Relaxed structures: MgTiAgTl

Films of MgTiAgTl with (110) faces were cut to different thicknesses. Each has the bulk's composition, and bare surfaces. The in-plane lattice was held at the bulk's, and all atoms relaxed.

The (110) surface of MgTiAgTl (F-43m), 4.8 Å film, relaxed in PBE:
8
Lattice="6.8026 0 0 0 4.8101 0 0 0 15.4051" pbc="T T F"
Tl 3.182 2.405 6.104
Mg 5.134 0 6.398
Ag 0.198 2.405 6.538
Ti 1.689 0 7.009
Ti 5.091 2.405 8.396
Ag 3.599 0 8.867
Mg 1.733 2.405 9.007
Tl 6.583 0 9.302

The (110) surface of MgTiAgTl (F-43m), 7.2 Å film, relaxed in PBE:
12
Lattice="6.8026 0 0 0 4.8101 0 0 0 17.8102" pbc="T T F"
Tl 3.23 2.405 6.032
Mg 5.048 0 6.373
Ag 0.081 2.405 6.696
Ti 1.792 0 6.762
Ag 3.541 0 8.905
Tl 6.681 0 8.905
Mg 1.888 2.405 8.905
Ti 5.002 2.405 8.905
Ti 1.792 0 11.048
Ag 0.081 2.405 11.114
Mg 5.048 0 11.437
Tl 3.23 2.405 11.778

The (110) surface of MgTiAgTl (F-43m), 9.6 Å film, relaxed in PBE:
16
Lattice="6.8026 0 0 0 4.8101 0 0 0 20.2153" pbc="T T F"
Tl 3.239 2.405 5.998
Mg 5.027 0 6.452
Ag 0.093 2.405 6.622
Ti 1.816 0 6.747
Ti 5.023 2.405 8.748
Mg 1.797 2.405 8.844
Tl 6.776 0 8.948
Ag 3.439 0 9.013
Ag 0.038 2.405 11.202
Tl 3.375 2.405 11.267
Mg 5.198 0 11.371
Ti 1.621 0 11.467
Ti 5.217 2.405 13.469
Ag 3.495 0 13.593
Mg 1.626 2.405 13.763
Tl 6.64 0 14.218

The (110) surface of MgTiAgTl (F-43m), 12.0 Å film, relaxed in PBE:
20
Lattice="6.8026 0 0 0 4.8101 0 0 0 22.6204" pbc="T T F"
Tl 3.225 2.405 6.021
Mg 5.047 0 6.403
Ag 0.102 2.405 6.618
Ti 1.782 0 6.742
Ti 5.03 2.405 8.762
Ag 3.46 0 8.94
Tl 6.747 0 8.931
Mg 1.782 2.405 8.898
Ti 1.711 0 11.31
Mg 5.116 0 11.31
Tl 3.457 2.405 11.31
Ag 6.795 2.405 11.31
Ag 3.46 0 13.68
Tl 6.747 0 13.689
Mg 1.782 2.405 13.722
Ti 5.03 2.405 13.859
Ti 1.782 0 15.878
Ag 0.102 2.405 16.003
Mg 5.047 0 16.217
Tl 3.225 2.405 16.6
